BaMg6Ag2 (P4/mmm)

The starting structure is a calculated one from the Alexandria database (agm003483866).

How was it computed?
Structure relaxed by r2SCAN in our DFT code. Also run on that structure: the hybrid HSE06 (our DFT code). Relaxed separately: PBEsol (our DFT code) and the machine-learned potential PET-OMat-S.

Computing times, on virtual CPUs of a shared AMD EPYC server
Method | k-points | One run
r2SCAN (our DFT code) | 8×8×3 | 61 s on 1 CPU
r2SCAN (VASP) | 8×8×3 | not given
PBEsol (our DFT code) | 8×8×3 | 37 s on 1 CPU
r2SCAN-L (VASP) | 8×8×3 | not given
r2SCAN+SOC (our DFT code) | 8×8×3 | 50 s on 2 CPUs
HSE06 (our DFT code) | 8×8×3 | 70 s on 6 CPUs
PET-OMat-S | n/a | under 1 s on 1 CPU
One run is the wall time to compute the 9-atom cell from scratch, at fixed geometry with those k-points, plus any analysis of its bands, orbitals and charges, which differs between methods.

HSE06 tends to make a metal's bands too wide and its moments too large, so a GGA is often nearer to measurement. The density of states is a broadened average over interpolated bands, and can be 20% or more from the value at the Fermi level itself. The k-mesh alone can make changes of about 3% in the density of states, so its trend here is hardly resolved.

Where are the atoms?
The crystal is tetragonal (P4/mmm). Its primitive cell in fractional coordinates:
a, b, c = 4.672, 4.672, 10.243 Å; α, β, γ = 90°, 90°, 90°
Mg 0 0 0.5
Mg 0.5 0.5 0.5
Mg 0 0.5 0.297
Mg 0 0.5 0.703
Mg 0.5 0 0.297
Mg 0.5 0 0.703
Ag 0.5 0.5 0.1407
Ag 0.5 0.5 0.8593
Ba 0 0 0

What does the calculation predict?
Property | r2SCAN | PBEsol | PET-OMat-S | HSE06
Formation energy (eV/atom) | −0.119 | −0.125 | −0.128 | n/a
Bulk modulus (GPa) | n/a | 39 | 33 | n/a
Density of states within 0.4 eV of E_F (states/eV per atom) | 0.46 | 0.49 | n/a | 0.42

Local-orbital optB88-vdW in the program CP2K has no result, as it failed a test of convergence.

What is known of its stability?
At 0 K, PBEsol finds no imaginary vibration at the zone centre.